Relaxed structures: SiC

One point defect at a time was put into strained SiC: C vacancy; Si-on-C antisite. The perfect cell has 32 atoms. Its lattice was held, and the atoms relaxed.

A neutral C vacancy in SiC (I-4m2), under -1.2% of biaxial strain in the (001) plane, 32-atom cell, relaxed in PBE (GPAW):
{"group": "I-42m", "cell": {"a": 8.654, "c": 8.852}, "sites": [["C", "2b", 0, 0, 0.5], ["C", "4c", 0, 0.5, 0], ["C", "8i", 0.2362, 0.2362, 0.0005], ["C", "16j", 0.0012, 0.2526, 0.742], ["Si", "8i", 0.1096, 0.1096, 0.1411], ["Si", "8i", 0.1314, 0.1314, 0.6201], ["Si", "16j", 0.1212, 0.3719, 0.8757]]}

A neutral Si-on-C antisite in SiC (I-4m2), under -1.2% of biaxial strain in the (001) plane, 32-atom cell, relaxed in PBE (GPAW):
{"group": "I-42m", "cell": {"a": 8.654, "c": 8.852}, "sites": [["C", "2b", 0, 0, 0.5], ["C", "4c", 0, 0.5, 0], ["C", "8i", 0.2449, 0.2449, 0.4999], ["C", "16j", 0.0003, 0.2553, 0.7446], ["Si", "2a", 0, 0, 0], ["Si", "8i", 0.1225, 0.1225, 0.6244], ["Si", "8i", 0.142, 0.142, 0.1421], ["Si", "16j", 0.1224, 0.3753, 0.8775]]}
